Relaxed structures: NaAgO2

In NaAgO2, every Na atom was replaced by Li or K. Each began in the structure of NaAgO2, and the atoms and the lattice relaxed within its symmetry.

NaAgO2 (C2/m), relaxed in HSE06 (VASP):
{"group": "C2/m", "cell": {"a": 6.52, "b": 2.964, "c": 6.262, "beta": 119.34}, "sites": [["Ag", "2c", 0, 0, 0.5], ["Na", "2a", 0, 0, 0], ["O", "4i", 0.0762, 0.5, 0.74]]}

NaAgO2 (C2/m), relaxed in r2SCAN (VASP):
{"group": "C2/m", "cell": {"a": 6.365, "b": 2.984, "c": 6.21, "beta": 119.37}, "sites": [["Ag", "2c", 0, 0, 0.5], ["Na", "2a", 0, 0, 0], ["O", "4i", 0.0729, 0.5, 0.744]]}

NaAgO2 (C2/m), relaxed in SCAN (VASP):
{"group": "C2/m", "cell": {"a": 6.356, "b": 2.975, "c": 6.189, "beta": 119.54}, "sites": [["Ag", "2c", 0, 0, 0.5], ["Na", "2a", 0, 0, 0], ["O", "4i", 0.0727, 0.5, 0.7442]]}

NaAgO2 (C2/m), relaxed in MS-PBEl (VASP):
{"group": "C2/m", "cell": {"a": 6.644, "b": 2.99, "c": 6.286, "beta": 118.79}, "sites": [["Ag", "2c", 0, 0, 0.5], ["Na", "2a", 0, 0, 0], ["O", "4i", 0.0835, 0.5, 0.7431]]}

NaAgO2 (C2/m), relaxed in PBEsol+D3 (SIESTA):
{"group": "C2/m", "cell": {"a": 6.316, "b": 3.003, "c": 6.157, "beta": 119.94}, "sites": [["Ag", "2d", 0, 0.5, 0.5], ["Na", "2a", 0, 0, 0], ["O", "4i", 0.1789, 0, 0.7443]]}

LiAgO2 (C2/m), unstable to distortion according to a learned potential, relaxed in HSE06 (VASP):
{"group": "C2/m", "cell": {"a": 5.854, "b": 2.929, "c": 5.784, "beta": 118.46}, "sites": [["Ag", "2c", 0, 0, 0.5], ["Li", "2a", 0, 0, 0], ["O", "4i", 0.0993, 0.5, 0.7644]]}

LiAgO2 (C2/m), unstable to distortion according to a learned potential, relaxed in PBEsol (VASP):
{"group": "C2/m", "cell": {"a": 5.804, "b": 2.933, "c": 5.71, "beta": 118.19}, "sites": [["Ag", "2c", 0, 0, 0.5], ["Li", "2a", 0, 0, 0], ["O", "4i", 0.1006, 0.5, 0.7704]]}

LiAgO2 (C2/m), unstable to distortion according to a learned potential, relaxed in r2SCAN (VASP):
{"group": "C2/m", "cell": {"a": 5.779, "b": 2.941, "c": 5.732, "beta": 117.96}, "sites": [["Ag", "2c", 0, 0, 0.5], ["Li", "2a", 0, 0, 0], ["O", "4i", 0.0977, 0.5, 0.7701]]}

LiAgO2 (C2/m), unstable to distortion according to a learned potential, relaxed in SCAN (VASP):
{"group": "C2/m", "cell": {"a": 5.783, "b": 2.936, "c": 5.709, "beta": 118.05}, "sites": [["Ag", "2c", 0, 0, 0.5], ["Li", "2a", 0, 0, 0], ["O", "4i", 0.0981, 0.5, 0.7701]]}

LiAgO2 (C2/m), unstable to distortion according to a learned potential, relaxed in MS-PBEl (VASP):
{"group": "C2/m", "cell": {"a": 5.922, "b": 2.949, "c": 5.805, "beta": 117.99}, "sites": [["Ag", "2c", 0, 0, 0.5], ["Li", "2a", 0, 0, 0], ["O", "4i", 0.1038, 0.5, 0.7677]]}

LiAgO2 (C2/m), unstable to distortion according to a learned potential, relaxed in PBEsol+D3 (SIESTA):
{"group": "C2/m", "cell": {"a": 5.719, "b": 2.956, "c": 5.664, "beta": 118.65}, "sites": [["Ag", "2c", 0, 0, 0.5], ["Li", "2a", 0, 0, 0], ["O", "4i", 0.0975, 0.5, 0.7766]]}

KAgO2 (C2/m), relaxed in SCAN (VASP):
{"group": "C2/m", "cell": {"a": 7.304, "b": 3.024, "c": 6.858, "beta": 121.73}, "sites": [["Ag", "2c", 0, 0, 0.5], ["K", "2a", 0, 0, 0], ["O", "4i", 0.0652, 0.5, 0.7195]]}

KAgO2 (C2/m), relaxed in MS-PBEl (VASP):
{"group": "C2/m", "cell": {"a": 7.767, "b": 3.052, "c": 6.955, "beta": 121.49}, "sites": [["Ag", "2c", 0, 0, 0.5], ["K", "2a", 0, 0, 0], ["O", "4i", 0.0792, 0.5, 0.721]]}

KAgO2 (C2/m), relaxed in PBEsol+D3 (SIESTA) (doubtful: it relaxed to a cell whose proportions differ from the given one's by over 8%):
{"group": "C2/m", "cell": {"a": 6.947, "b": 3.058, "c": 6.566, "beta": 119.12}, "sites": [["Ag", "2d", 0, 0.5, 0.5], ["K", "2a", 0, 0, 0], ["O", "4i", 0.1721, 0, 0.7142]]}
